Relaxed structures: Ga3AlSb4

The Al and Ga atoms of Ga3AlSb4 were arranged in different patterns on the sites that they share. All patterns used one cell of 16 atoms with 8 of these sites, and the atoms and the lattice relaxed.

Ga3AlSb4 (Fmm2), relaxed in LDA (VASP):
{"group": "Fmm2", "cell": {"a": 8.597, "b": 8.605, "c": 12.131}, "sites": [["Al", "4a", 0, 0, 0.9997], ["Ga", "4a", 0, 0, 0.4996], ["Ga", "8b", 0.25, 0.25, 0.2497], ["Sb", "8c", 0, 0.248, 0.6253], ["Sb", "8d", 0.2481, 0, 0.3741]]}

Ga3AlSb4 (Pc), relaxed in LDA (VASP):
{"group": "Pc", "cell": {"a": 7.435, "b": 8.604, "c": 7.434, "beta": 109.36}, "sites": [["Al", "2a", 0.4998, 0.1255, 0.5005], ["Ga", "2a", 0.4998, 0.3761, 0.0002], ["Ga", "2a", 0.9996, 0.1258, 0.0005], ["Ga", "2a", 0.9996, 0.3758, 0.5001], ["Sb", "2a", 0.1222, 0.1249, 0.3749], ["Sb", "2a", 0.1254, 0.375, 0.8752], ["Sb", "2a", 0.6253, 0.3767, 0.3739], ["Sb", "2a", 0.6258, 0.1271, 0.8773]]}

Ga3AlSb4 (Amm2), relaxed in LDA (VASP):
{"group": "Amm2", "cell": {"a": 4.302, "b": 8.598, "c": 12.133}, "sites": [["Al", "2a", 0, 0, 0.5001], ["Ga", "2a", 0, 0, 0.0004], ["Ga", "4e", 0.5, 0.2499, 0.2503], ["Sb", "2b", 0.5, 0, 0.3741], ["Sb", "2b", 0.5, 0, 0.8754], ["Sb", "4d", 0, 0.2489, 0.1259]]}
